Relaxed structures: LuNi4Sn

In LuNi4Sn, every Sn atom was replaced by Al, Ga or Ge. Each began in the structure of LuNi4Sn, and the atoms and the lattice relaxed within its symmetry.

LuNi4Sn (F-43m), relaxed in r2SCAN (our DFT code):
{"group": "F-43m", "cell": {"a": 6.927}, "sites": [["Lu", "4a", 0, 0, 0], ["Ni", "16e", 0.1246, 0.1246, 0.6246], ["Sn", "4c", 0.25, 0.25, 0.25]]}

LuNi4Sn (F-43m), relaxed in optB88-vdW (VASP):
{"group": "F-43m", "cell": {"a": 6.993}, "sites": [["Lu", "4a", 0, 0, 0], ["Ni", "16e", 0.1249, 0.1249, 0.6249], ["Sn", "4c", 0.25, 0.25, 0.25]]}

LuNi4Sn (F-43m), relaxed in r2SCAN+rVV10 (our DFT code):
{"group": "F-43m", "cell": {"a": 6.899}, "sites": [["Lu", "4a", 0, 0, 0], ["Ni", "16e", 0.1246, 0.1246, 0.6246], ["Sn", "4c", 0.25, 0.25, 0.25]]}

LuNi4Sn (F-43m), relaxed in rMS-RPBEl (VASP):
{"group": "F-43m", "cell": {"a": 6.939}, "sites": [["Lu", "4a", 0, 0, 0], ["Ni", "16e", 0.1247, 0.1247, 0.6247], ["Sn", "4c", 0.25, 0.25, 0.25]]}

LuNi4Sn (F-43m), relaxed in HSE06 (our DFT code):
{"group": "F-43m", "cell": {"a": 6.941}, "sites": [["Lu", "4a", 0, 0, 0], ["Ni", "16e", 0.1245, 0.1245, 0.6245], ["Sn", "4c", 0.25, 0.25, 0.25]]}

LuNi4Sn (F-43m), relaxed in HSE12s (our DFT code):
{"group": "F-43m", "cell": {"a": 6.931}, "sites": [["Lu", "4a", 0, 0, 0], ["Ni", "16e", 0.1244, 0.1244, 0.6244], ["Sn", "4c", 0.25, 0.25, 0.25]]}

LuNi4Al (F-43m), relaxed in PBEsol (our DFT code):
{"group": "F-43m", "cell": {"a": 6.77}, "sites": [["Al", "4c", 0.25, 0.25, 0.25], ["Lu", "4a", 0, 0, 0], ["Ni", "16e", 0.1239, 0.1239, 0.6239]]}

LuNi4Al (F-43m), relaxed in optB88-vdW (VASP):
{"group": "F-43m", "cell": {"a": 6.852}, "sites": [["Al", "4c", 0.25, 0.25, 0.25], ["Lu", "4a", 0, 0, 0], ["Ni", "16e", 0.1239, 0.1239, 0.6239]]}

LuNi4Al (F-43m), relaxed in r2SCAN+rVV10 (our DFT code):
{"group": "F-43m", "cell": {"a": 6.772}, "sites": [["Al", "4c", 0.25, 0.25, 0.25], ["Lu", "4a", 0, 0, 0], ["Ni", "16e", 0.1237, 0.1237, 0.6237]]}

LuNi4Al (F-43m), relaxed in rMS-RPBEl (VASP):
{"group": "F-43m", "cell": {"a": 6.815}, "sites": [["Al", "4c", 0.25, 0.25, 0.25], ["Lu", "4a", 0, 0, 0], ["Ni", "16e", 0.1238, 0.1238, 0.6238]]}

LuNi4Al (F-43m), relaxed in HSE06 (our DFT code):
{"group": "F-43m", "cell": {"a": 6.814}, "sites": [["Al", "4c", 0.25, 0.25, 0.25], ["Lu", "4a", 0, 0, 0], ["Ni", "16e", 0.1236, 0.1236, 0.6236]]}

LuNi4Al (F-43m), relaxed in HSE12s (our DFT code):
{"group": "F-43m", "cell": {"a": 6.805}, "sites": [["Al", "4c", 0.25, 0.25, 0.25], ["Lu", "4a", 0, 0, 0], ["Ni", "16e", 0.1235, 0.1235, 0.6235]]}

LuNi4Ga (F-43m), relaxed in PBEsol (our DFT code):
{"group": "F-43m", "cell": {"a": 6.768}, "sites": [["Ga", "4c", 0.25, 0.25, 0.25], ["Lu", "4a", 0, 0, 0], ["Ni", "16e", 0.124, 0.124, 0.624]]}

LuNi4Ga (F-43m), relaxed in optB88-vdW (VASP):
{"group": "F-43m", "cell": {"a": 6.858}, "sites": [["Ga", "4c", 0.25, 0.25, 0.25], ["Lu", "4a", 0, 0, 0], ["Ni", "16e", 0.1241, 0.1241, 0.6241]]}

LuNi4Ga (F-43m), relaxed in r2SCAN+rVV10 (our DFT code):
{"group": "F-43m", "cell": {"a": 6.766}, "sites": [["Ga", "4c", 0.25, 0.25, 0.25], ["Lu", "4a", 0, 0, 0], ["Ni", "16e", 0.1239, 0.1239, 0.6239]]}

LuNi4Ga (F-43m), relaxed in rMS-RPBEl (VASP):
{"group": "F-43m", "cell": {"a": 6.811}, "sites": [["Ga", "4c", 0.25, 0.25, 0.25], ["Lu", "4a", 0, 0, 0], ["Ni", "16e", 0.1239, 0.1239, 0.6239]]}

LuNi4Ga (F-43m), relaxed in HSE06 (our DFT code):
{"group": "F-43m", "cell": {"a": 6.815}, "sites": [["Ga", "4c", 0.25, 0.25, 0.25], ["Lu", "4a", 0, 0, 0], ["Ni", "16e", 0.1237, 0.1237, 0.6237]]}

LuNi4Ga (F-43m), relaxed in HSE12s (our DFT code):
{"group": "F-43m", "cell": {"a": 6.806}, "sites": [["Ga", "4c", 0.25, 0.25, 0.25], ["Lu", "4a", 0, 0, 0], ["Ni", "16e", 0.1237, 0.1237, 0.6237]]}

LuNi4Ge (F-43m), unstable to distortion according to a learned potential, relaxed in PBEsol (our DFT code):
{"group": "F-43m", "cell": {"a": 6.777}, "sites": [["Ge", "4c", 0.25, 0.25, 0.25], ["Lu", "4a", 0, 0, 0], ["Ni", "16e", 0.1244, 0.1244, 0.6244]]}

LuNi4Ge (F-43m), unstable to distortion according to a learned potential, relaxed in optB88-vdW (VASP):
{"group": "F-43m", "cell": {"a": 6.874}, "sites": [["Ge", "4c", 0.25, 0.25, 0.25], ["Lu", "4a", 0, 0, 0], ["Ni", "16e", 0.1245, 0.1245, 0.6245]]}

LuNi4Ge (F-43m), unstable to distortion according to a learned potential, relaxed in r2SCAN+rVV10 (our DFT code):
{"group": "F-43m", "cell": {"a": 6.776}, "sites": [["Ge", "4c", 0.25, 0.25, 0.25], ["Lu", "4a", 0, 0, 0], ["Ni", "16e", 0.1243, 0.1243, 0.6243]]}

LuNi4Ge (F-43m), unstable to distortion according to a learned potential, relaxed in rMS-RPBEl (VASP):
{"group": "F-43m", "cell": {"a": 6.818}, "sites": [["Ge", "4c", 0.25, 0.25, 0.25], ["Lu", "4a", 0, 0, 0], ["Ni", "16e", 0.1244, 0.1244, 0.6244]]}

LuNi4Ge (F-43m), unstable to distortion according to a learned potential, relaxed in HSE06 (our DFT code):
{"group": "F-43m", "cell": {"a": 6.815}, "sites": [["Ge", "4c", 0.25, 0.25, 0.25], ["Lu", "4a", 0, 0, 0], ["Ni", "16e", 0.1242, 0.1242, 0.6242]]}

LuNi4Ge (F-43m), unstable to distortion according to a learned potential, relaxed in HSE12s (our DFT code):
{"group": "F-43m", "cell": {"a": 6.801}, "sites": [["Ge", "4c", 0.25, 0.25, 0.25], ["Lu", "4a", 0, 0, 0], ["Ni", "16e", 0.1241, 0.1241, 0.6241]]}

LuNi4Ge (F-43m), held on the lattice of LuNi4Sn, relaxed in r2SCAN (our DFT code):
{"group": "F-43m", "cell": {"a": 6.927}, "sites": [["Ge", "4c", 0.25, 0.25, 0.25], ["Lu", "4a", 0, 0, 0], ["Ni", "16e", 0.1243, 0.1243, 0.6243]]}

LuNi4Ge (F-43m), held on the lattice of LuNi4Sn, relaxed in PBEsol (our DFT code):
{"group": "F-43m", "cell": {"a": 6.897}, "sites": [["Ge", "4c", 0.25, 0.25, 0.25], ["Lu", "4a", 0, 0, 0], ["Ni", "16e", 0.1245, 0.1245, 0.6245]]}

LuNi4Ge (F-43m), held on the lattice of LuNi4Sn, relaxed in optB88-vdW (VASP):
{"group": "F-43m", "cell": {"a": 6.993}, "sites": [["Ge", "4c", 0.25, 0.25, 0.25], ["Lu", "4a", 0, 0, 0], ["Ni", "16e", 0.1246, 0.1246, 0.6246]]}

LuNi4Ge (F-43m), held on the lattice of LuNi4Sn, relaxed in r2SCAN+rVV10 (our DFT code):
{"group": "F-43m", "cell": {"a": 6.899}, "sites": [["Ge", "4c", 0.25, 0.25, 0.25], ["Lu", "4a", 0, 0, 0], ["Ni", "16e", 0.1243, 0.1243, 0.6243]]}

LuNi4Ge (F-43m), held on the lattice of LuNi4Sn, relaxed in rMS-RPBEl (VASP):
{"group": "F-43m", "cell": {"a": 6.939}, "sites": [["Ge", "4c", 0.25, 0.25, 0.25], ["Lu", "4a", 0, 0, 0], ["Ni", "16e", 0.1244, 0.1244, 0.6244]]}

LuNi4Ge (F-43m), held on the lattice of LuNi4Sn, relaxed in HSE06 (our DFT code):
{"group": "F-43m", "cell": {"a": 6.941}, "sites": [["Ge", "4c", 0.25, 0.25, 0.25], ["Lu", "4a", 0, 0, 0], ["Ni", "16e", 0.1242, 0.1242, 0.6242]]}

LuNi4Ge (F-43m), held on the lattice of LuNi4Sn, relaxed in HSE12s (our DFT code):
{"group": "F-43m", "cell": {"a": 6.931}, "sites": [["Ge", "4c", 0.25, 0.25, 0.25], ["Lu", "4a", 0, 0, 0], ["Ni", "16e", 0.1242, 0.1242, 0.6242]]}
